Relaxed structures: SnGe3SSe3

One point defect at a time was put into SnGe3SSe3: S-on-Ge antisite (site 2 of 3); Se vacancy (site 3 of 3). The perfect cell has 32 atoms. Its lattice was held, and the atoms relaxed.

SnGe3SSe3 (Pm), relaxed in rVV10:
{"group": "Pm", "cell": {"a": 4.46, "b": 3.98, "c": 11.351, "beta": 91.04}, "sites": [["Ge", "1a", 0.1347, 0, 0.8747], ["Ge", "1b", 0.6181, 0.5, 0.6286], ["Ge", "1b", 0.8844, 0.5, 0.1316], ["S", "1b", 0.9721, 0.5, 0.346], ["Se", "1a", 0.0056, 0, 0.645], ["Se", "1a", 0.4916, 0, 0.1382], ["Se", "1b", 0.5199, 0.5, 0.8532], ["Sn", "1a", 0.3736, 0, 0.3827]]}

A neutral S-on-Ge antisite (site 2 of 3) in SnGe3SSe3 (Pm), 32-atom cell, relaxed in rVV10:
32
Lattice="8.919 0 0.0832 4.4595 -7.9591 0.0416 4.3585 0 -11.3087" pbc="T T T"
Ge 9.326 -5.969 -9.789
Ge 9.364 -2.005 -9.768
Ge 13.818 -6.006 -9.709
Se 6.63 -3.992 -9.719
Se 11.103 -3.987 -9.666
Ge 13.773 -2.005 -9.736
Se 6.614 -0.013 -9.739
Se 11.126 -0.02 -9.709
S 4.504 -2.009 -7.371
S 8.969 -5.985 -7.347
S 13.423 -6 -7.277
S 8.953 -1.99 -7.346
Sn 7.184 -4 -6.954
Sn 7.133 -0.012 -6.999
Sn 11.64 -4.004 -6.895
Sn 11.626 -0.019 -6.927
Ge 6.069 -1.93 -4.26
Ge 10.58 -5.869 -4.073
Ge 10.676 -1.993 -4.104
Se 8.839 -7.858 -4.01
Ge 6.186 -5.913 -4.016
Se 8.823 -3.889 -4.021
Se 4.437 -3.954 -3.93
Se 8.857 -0.054 -3.778
Se 6.558 -1.962 -1.699
Se 2.231 -1.934 -1.66
S 8.216 -0.39 -1.602
Se 6.688 -5.954 -1.533
Se 10.759 -5.712 -1.527
Ge 8.455 -7.956 -1.4
Ge 8.559 -4.063 -1.383
Ge 3.752 -3.988 -1.318

A neutral Se vacancy (site 3 of 3) in SnGe3SSe3 (Pm), 32-atom cell, relaxed in rVV10:
31
Lattice="8.919 0 0.0832 4.4595 -7.9591 0.0416 4.3585 0 -11.3087" pbc="T T T"
Ge 4.919 -1.981 -9.787
Ge 9.378 -5.978 -9.745
Ge 13.79 -5.966 -9.694
Se 6.652 -3.974 -9.702
Se 11.112 -3.985 -9.661
Ge 9.331 -1.993 -9.736
Se 6.683 0 -9.722
Se 11.083 0 -9.641
S 8.972 -5.98 -7.306
S 13.447 -5.971 -7.256
S 4.513 -1.979 -7.348
S 8.988 -1.988 -7.297
Sn 2.711 0 -6.978
Sn 7.186 -3.971 -6.912
Sn 11.645 -3.988 -6.87
Sn 7.173 0 -6.943
Ge 6.14 -5.958 -4.149
Ge 10.599 -2.001 -4.108
Ge 5.843 -1.718 -4.076
Ge 10.302 -6.241 -4.034
Se 8.853 -4.034 -3.96
Se 4.393 -3.925 -4.002
Se 8.856 0 -3.895
Ge 4.152 0 -1.802
Se 2.257 -1.922 -1.681
Se 6.716 -6.037 -1.64
Se 11.006 -5.976 -1.581
Se 6.546 -1.983 -1.623
Ge 3.864 -3.953 -1.431
Ge 8.323 -4.006 -1.39
Ge 8.283 0 -1.316
